Relaxed structures: MgLa3Al2

In MgLa3Al2, one Al atom in 8 was replaced by Ni, Zn or Ga. All runs used one cell of 24 atoms, in which the atoms and the lattice relaxed.

MgLa3Al2 (P4/mmm), relaxed in r2SCAN:
{"group": "P4/mmm", "cell": {"a": 3.81, "c": 11.987}, "sites": [["Al", "2h", 0.5, 0.5, 0.1646], ["La", "1a", 0, 0, 0], ["La", "2g", 0, 0, 0.318], ["Mg", "1d", 0.5, 0.5, 0.5]]}

MgLa3Al2 (P4/mmm), relaxed in PBEsol:
{"group": "P4/mmm", "cell": {"a": 3.751, "c": 11.719}, "sites": [["Al", "2h", 0.5, 0.5, 0.1636], ["La", "1a", 0, 0, 0], ["La", "2g", 0, 0, 0.3183], ["Mg", "1d", 0.5, 0.5, 0.5]]}

Ni substituting for Al in MgLa3Al2 (P4/mmm), 1 in 8, relaxed in r2SCAN:
{"group": "I4mm", "cell": {"a": 7.633, "c": 23.595}, "sites": [["Al", "2a", 0, 0, 0.1629], ["Al", "2a", 0, 0, 0.6787], ["Al", "2a", 0, 0, 0.82], ["Al", "4b", 0, 0.5, 0.1696], ["Al", "4b", 0, 0.5, 0.3278], ["La", "8c", 0.2367, 0.2367, 0.2511], ["La", "8c", 0.2412, 0.2412, 0.5919], ["La", "8c", 0.2485, 0.2485, 0.4034], ["Mg", "2a", 0, 0, 0.0018], ["Mg", "2a", 0, 0, 0.4907], ["Mg", "4b", 0, 0.5, 0.4981], ["Ni", "2a", 0, 0, 0.3694]]}

Ni substituting for Al in MgLa3Al2 (P4/mmm), 1 in 8, relaxed in PBEsol:
{"group": "I4mm", "cell": {"a": 7.508, "c": 23.112}, "sites": [["Al", "2a", 0, 0, 0.1609], ["Al", "2a", 0, 0, 0.6806], ["Al", "2a", 0, 0, 0.8192], ["Al", "4b", 0, 0.5, 0.1701], ["Al", "4b", 0, 0.5, 0.3278], ["La", "8c", 0.2348, 0.2348, 0.2515], ["La", "8c", 0.2397, 0.2397, 0.5916], ["La", "8c", 0.2492, 0.2492, 0.4035], ["Mg", "2a", 0, 0, 0.003], ["Mg", "2a", 0, 0, 0.4908], ["Mg", "4b", 0, 0.5, 0.4981], ["Ni", "2a", 0, 0, 0.3671]]}

Zn substituting for Al in MgLa3Al2 (P4/mmm), 1 in 8, relaxed in r2SCAN:
{"group": "I4mm", "cell": {"a": 7.627, "c": 23.843}, "sites": [["Al", "2a", 0, 0, 0.1702], ["Al", "2a", 0, 0, 0.6677], ["Al", "2a", 0, 0, 0.8341], ["Al", "4b", 0, 0.5, 0.1686], ["Al", "4b", 0, 0.5, 0.332], ["La", "8c", 0.2455, 0.2455, 0.4074], ["La", "8c", 0.2481, 0.2481, 0.0915], ["La", "8c", 0.2496, 0.2496, 0.751], ["Mg", "2a", 0, 0, 0.5015], ["Mg", "2a", 0, 0, 0.9967], ["Mg", "4b", 0, 0.5, 0.4991], ["Zn", "2a", 0, 0, 0.3306]]}

Zn substituting for Al in MgLa3Al2 (P4/mmm), 1 in 8, relaxed in PBEsol:
{"group": "I4mm", "cell": {"a": 7.499, "c": 23.362}, "sites": [["Al", "2a", 0, 0, 0.1701], ["Al", "2a", 0, 0, 0.6679], ["Al", "2a", 0, 0, 0.8342], ["Al", "4b", 0, 0.5, 0.169], ["Al", "4b", 0, 0.5, 0.3317], ["La", "8c", 0.2451, 0.2451, 0.4078], ["La", "8c", 0.2482, 0.2482, 0.0912], ["La", "8c", 0.25, 0.25, 0.251], ["Mg", "2a", 0, 0, 0.5018], ["Mg", "2a", 0, 0, 0.9966], ["Mg", "4b", 0, 0.5, 0.4991], ["Zn", "2a", 0, 0, 0.3302]]}

Ga substituting for Al in MgLa3Al2 (P4/mmm), 1 in 8, relaxed in r2SCAN:
{"group": "I4mm", "cell": {"a": 7.615, "c": 23.942}, "sites": [["Al", "2a", 0, 0, 0.1665], ["Al", "2a", 0, 0, 0.669], ["Al", "2a", 0, 0, 0.8318], ["Al", "4b", 0, 0.5, 0.1679], ["Al", "4b", 0, 0.5, 0.3323], ["Ga", "2a", 0, 0, 0.3335], ["La", "8c", 0.2476, 0.2476, 0.2504], ["La", "8c", 0.2491, 0.2491, 0.4084], ["La", "8c", 0.2493, 0.2493, 0.591], ["Mg", "2a", 0, 0, 0.5003], ["Mg", "2a", 0, 0, 0.9997], ["Mg", "4b", 0, 0.5, 0.4997]]}

Ga substituting for Al in MgLa3Al2 (P4/mmm), 1 in 8, relaxed in PBEsol:
{"group": "I4mm", "cell": {"a": 7.495, "c": 23.417}, "sites": [["Al", "2a", 0, 0, 0.1667], ["Al", "2a", 0, 0, 0.6698], ["Al", "2a", 0, 0, 0.8311], ["Al", "4b", 0, 0.5, 0.1684], ["Al", "4b", 0, 0.5, 0.3318], ["Ga", "2a", 0, 0, 0.333], ["La", "8c", 0.2473, 0.2473, 0.2505], ["La", "8c", 0.249, 0.249, 0.4086], ["La", "8c", 0.249, 0.249, 0.5908], ["Mg", "2a", 0, 0, 0.5001], ["Mg", "2a", 0, 0, 0.9998], ["Mg", "4b", 0, 0.5, 0.4997]]}
